Relaxed structures: GeSi3

Biaxial strain was applied to GeSi3 in the (0001) plane. Positive strain is tensile. Indices refer to the conventional cell of the ordered crystal (R3m). On the cubic axes of the simpler crystal in which Si and Ge aren't told apart, (0001) is of the type {111}. The atoms and the rest of the lattice relaxed, so that the only stress is the imposed one.

GeSi3 (R3m), -1.5% biaxial strain in the (0001) plane, relaxed in PBEsol (VASP):
{"group": "R3m", "cell": {"a": 3.822, "c": 19.125}, "sites": [["Ge", "3a", 0, 0, 0.8745], ["Si", "3a", 0, 0, 0.2518], ["Si", "3a", 0, 0, 0.3746], ["Si", "3a", 0, 0, 0.7491]]}

GeSi3 (R3m), -0.75% biaxial strain in the (0001) plane, relaxed in PBEsol (VASP):
{"group": "R3m", "cell": {"a": 3.851, "c": 19.061}, "sites": [["Ge", "3a", 0, 0, 0.1252], ["Si", "3a", 0, 0, 0.2511], ["Si", "3a", 0, 0, 0.6252], ["Si", "3a", 0, 0, 0.7484]]}

GeSi3 (R3m), +0.75% biaxial strain in the (0001) plane, relaxed in PBEsol (VASP):
{"group": "R3m", "cell": {"a": 3.909, "c": 18.939}, "sites": [["Ge", "3a", 0, 0, 0.1247], ["Si", "3a", 0, 0, 0.2516], ["Si", "3a", 0, 0, 0.6248], ["Si", "3a", 0, 0, 0.7489]]}

GeSi3 (R3m), +1.5% biaxial strain in the (0001) plane, relaxed in PBEsol (VASP):
{"group": "R3m", "cell": {"a": 3.938, "c": 18.881}, "sites": [["Ge", "3a", 0, 0, 0.8755], ["Si", "3a", 0, 0, 0.2509], ["Si", "3a", 0, 0, 0.3754], ["Si", "3a", 0, 0, 0.7481]]}

GeSi3 (R3m), +1.5% biaxial strain in the (0001) plane, other dimensions held, relaxed in PBEsol (VASP):
{"group": "R3m", "cell": {"a": 3.938, "c": 18.999}, "sites": [["Ge", "3a", 0, 0, 0.8754], ["Si", "3a", 0, 0, 0.2511], ["Si", "3a", 0, 0, 0.3753], ["Si", "3a", 0, 0, 0.7483]]}
